Computed properties of VRuO3 (R3m)

VRuO3 was built from BiRuO3 (R3m; itself made from BiFeO3 by substitution) by replacing Bi by La, then replacing La by V.

LDA: plane-wave DFT (Quantum ESPRESSO), gave the structure
PBEsol: plane-wave DFT (VASP), at the LDA geometry

Computing times, on virtual CPUs of a shared server
Method | k-points | One run
LDA (Quantum ESPRESSO) | 9×9×9 | 1.8 min on 4 CPUs
PBEsol (VASP) | 9×9×9 | not given
One run is the wall time to compute the 5-atom cell from scratch, at fixed geometry with those k-points, plus any analysis of its bands, orbitals and charges, which differs between methods.

An atom moved by 1.2 Å as the cell relaxed, so its bonds may not be those that it was built with. A machine-learned potential finds that this structure, once disturbed, distorts and gains at least 509 meV per atom. The density of states is a broadened average over interpolated bands, and can be 20% or more from the value at the Fermi level itself. LDA often misses the gap of magnetic compounds like this one. Bulk VRuO3 was computed with parallel spins. At its relaxed geometry under LDA, one antiparallel start ends about 20 meV per magnetic atom higher, and no other order was tried.

Property | LDA | PBEsol
Formation energy (eV/atom) | −1.285 | n/a
Spin moment per atom (μB) | 0.13 | 0.16
Volume per atom (Å³) | 12.95 | n/a
Density of states at E_F (states/eV per atom) | 0.72 | 0.65

It has no band gap in LDA, and the states at the Fermi level are mainly V d and Ru d. The machine-learned potential PET-OMat-S has no result, as it relaxes the crystal to another structure.

The crystal is trigonal (R3m). Its primitive cell in fractional coordinates:
a, b, c = 4.055, 4.055, 4.055 Å; α, β, γ = 81.67°, 81.67°, 81.67°
O 0.8944 0.8944 0.4052
O 0.8944 0.4052 0.8944
O 0.4052 0.8944 0.8944
Ru 0.919 0.919 0.919
V 0.6143 0.6143 0.6143